Au5In2 (C2/c)

The starting structure is a calculated one from the Alexandria database (agm003288484).

Method
Structure relaxed by PBEsol in our DFT code. Also run on that structure: the hybrid HSE06 (our DFT code) and the hybrid HISS (our DFT code). Relaxed separately: the machine-learned potential SevenNet-0.

Computing times, on virtual CPUs of a shared AMD EPYC server
Method | k-points | One run
PBEsol (our DFT code) | 6×6×4 | 90 s on 1 CPU
r2SCAN (VASP) | 6×6×4 | not given
HSE06 (our DFT code) | 6×6×4 | 89 s on 12 CPUs
HISS (our DFT code) | 6×6×4 | 90 s on 12 CPUs
SevenNet-0 | n/a | under 1 s on 1 CPU
One run is the wall time to compute the 14-atom cell from scratch, at fixed geometry with those k-points, plus any analysis of its bands, orbitals and charges, which differs between methods.

PBEsol: This metal's shear constants change too much with the k-mesh or smearing to give. HSE06 tends to make a metal's bands too wide and its moments too large, so a GGA is often nearer to measurement. HISS tends to make a metal's bands too wide and its moments too large, so a GGA is often nearer to measurement. HISS is a doubly range-separated hybrid on PBE, with exact exchange only at middle range. The density of states is a broadened average over interpolated bands, and can be 20% or more from the value at the Fermi level itself.

Properties
Property | Method and value
Formation energy (eV/atom) | PBEsol gives −0.148, SevenNet-0 gives −0.148
Volume per atom (Å³) | PBEsol gives 18.13, SevenNet-0 gives 20.18
Bulk modulus (GPa) | PBEsol gives 117
Density of states within 0.4 eV of E_F (states/eV per atom) | PBEsol gives 0.28, HSE06 gives 0.24, HISS gives 0.23
Highest phonon at Γ (cm⁻¹) | PBEsol gives 157, SevenNet-0 gives 141

It has no band gap in PBEsol. It has none in HSE06 or HISS either.

Stability
At 0 K, PBEsol finds no imaginary vibration at the zone centre, though SevenNet-0 finds almost no stiffness against one strain.

Structure
The crystal is monoclinic (C2/c). Its primitive cell in POSCAR format:
Au5In2
1.0
6.5703 -2.568 -0.0882
6.5703 2.568 -0.0882
-0.5815 0 7.5307
In Au
4 10
Direct
0.9763 0.295 0.4608
0.0237 0.705 0.5392
0.705 0.0237 0.0392
0.295 0.9763 0.9608
0.8264 0.1736 0.75
0.1736 0.8264 0.25
0.7327 0.4144 0.1087
0.2673 0.5856 0.8913
0.5856 0.2673 0.3913
0.4144 0.7327 0.6087
0.8704 0.5656 0.823
0.1296 0.4344 0.177
0.4344 0.1296 0.677
0.5656 0.8704 0.323